Relaxed structures: ZrTiSe4

In ZrTiSe4, one Zr atom in 4 was replaced by Sb or W. All runs used one cell of 24 atoms, in which the atoms and the lattice relaxed.

ZrTiSe4 (P2/m), relaxed in r2SCAN+rVV10:
{"group": "P2/m", "cell": {"a": 6.112, "b": 3.674, "c": 6.369, "beta": 90.06}, "sites": [["Se", "2m", 0.2481, 0, 0.3455], ["Se", "2n", 0.2565, 0.5, 0.8213], ["Ti", "1f", 0, 0.5, 0.5], ["Zr", "1a", 0, 0, 0]]}

Sb substituting for Zr in ZrTiSe4 (P2/m), 1 in 4, relaxed in r2SCAN+rVV10:
{"group": "C2/m", "cell": {"a": 12.147, "b": 14.779, "c": 8.812, "beta": 133.22}, "sites": [["Sb", "2a", 0, 0, 0], ["Se", "4i", 0.0468, 0.5, 0.3439], ["Se", "4i", 0.0558, 0, 0.3548], ["Se", "8j", 0.0474, 0.2483, 0.345], ["Se", "8j", 0.2169, 0.3757, 0.1764], ["Se", "8j", 0.2211, 0.1282, 0.1852], ["Ti", "8j", 0.2456, 0.3739, 0.4952], ["Zr", "2b", 0, 0.5, 0], ["Zr", "4g", 0, 0.2517, 0]]}

Sb substituting for Zr in ZrTiSe4 (P2/m), 1 in 4, relaxed in rVV10:
{"group": "C2/m", "cell": {"a": 12.032, "b": 14.997, "c": 8.853, "beta": 132.52}, "sites": [["Sb", "2a", 0, 0, 0], ["Se", "4i", 0.0437, 0.5, 0.3437], ["Se", "4i", 0.0563, 0, 0.3642], ["Se", "8j", 0.0442, 0.2464, 0.3431], ["Se", "8j", 0.2179, 0.3757, 0.1731], ["Se", "8j", 0.2291, 0.1314, 0.192], ["Ti", "8j", 0.2481, 0.3747, 0.5005], ["Zr", "2b", 0, 0.5, 0], ["Zr", "4g", 0, 0.2523, 0]]}

W substituting for Zr in ZrTiSe4 (P2/m), 1 in 4, relaxed in r2SCAN+rVV10:
{"group": "C2/m", "cell": {"a": 12.277, "b": 14.436, "c": 8.75, "beta": 134.43}, "sites": [["Se", "4i", 0.2009, 0, 0.6513], ["Se", "4i", 0.2127, 0.5, 0.6742], ["Se", "8j", 0.0398, 0.3743, 0.8195], ["Se", "8j", 0.043, 0.1187, 0.8296], ["Se", "8j", 0.2015, 0.2493, 0.6549], ["Ti", "8j", 0.2484, 0.1244, 0.4946], ["W", "2a", 0, 0, 0], ["Zr", "2b", 0, 0.5, 0], ["Zr", "4g", 0, 0.2482, 0]]}

W substituting for Zr in ZrTiSe4 (P2/m), 1 in 4, relaxed in rVV10:
{"group": "C2/m", "cell": {"a": 12.312, "b": 14.565, "c": 8.809, "beta": 134.25}, "sites": [["Se", "4i", 0.199, 0, 0.6517], ["Se", "4i", 0.2097, 0.5, 0.6729], ["Se", "8j", 0.0423, 0.3744, 0.8203], ["Se", "8j", 0.0453, 0.1192, 0.829], ["Se", "8j", 0.1996, 0.2495, 0.6551], ["Ti", "8j", 0.2479, 0.1243, 0.4938], ["W", "2a", 0, 0, 0], ["Zr", "2b", 0, 0.5, 0], ["Zr", "4g", 0, 0.2482, 0]]}
